Relaxed structures: BAs

Sheets with different numbers of (010) layers were taken from layered BAs, stacked as in the bulk. Each sheet stands free in vacuum, and its atoms and in-plane lattice relaxed.

A sheet of BAs (Fmm2), 1 layer, relaxed in rVV10 (Quantum ESPRESSO):
2
Lattice="3.4096 -0.0038 0 -1.7015 2.9547 0 0 0 13" pbc="T T F"
B 0 0 6.5
As 0.002 1.969 6.5

A sheet of BAs (Fmm2), 2 layers, relaxed in rVV10 (Quantum ESPRESSO) (doubtful: the cell's symmetry or starting geometry may have kept it from a lower structure):
4
Lattice="3.4088 -0.0027 0 -1.7002 2.9545 0 0 0 16.8724" pbc="T T F"
B 3.408 -0.002 6.477
As 0.003 1.968 6.482
As 2.558 0.49 10.39
B 0.854 1.476 10.395

A sheet of BAs (Fmm2), 3 layers, relaxed in rVV10 (Quantum ESPRESSO) (doubtful):
6
Lattice="3.4078 -0.002 0 -1.6991 2.954 0 0 0 20.7448" pbc="T T F"
B 3.367 0.021 6.463
As -0.037 1.992 6.464
As 2.638 0.444 10.372
B 0.933 1.43 10.372
B 3.367 0.021 14.281
As -0.037 1.992 14.281

A sheet of BAs (Fmm2), 4 layers, relaxed in rVV10 (Quantum ESPRESSO) (doubtful):
8
Lattice="3.4076 -0.0017 0 -1.6987 2.954 0 0 0 24.6172" pbc="T T F"
B 3.366 0.023 6.455
As -0.038 1.993 6.459
As 2.599 0.467 10.358
B 0.895 1.453 10.361
As 0.046 1.944 14.259
B -1.658 2.931 14.256
As 2.516 0.515 18.159
B 0.812 1.501 18.162
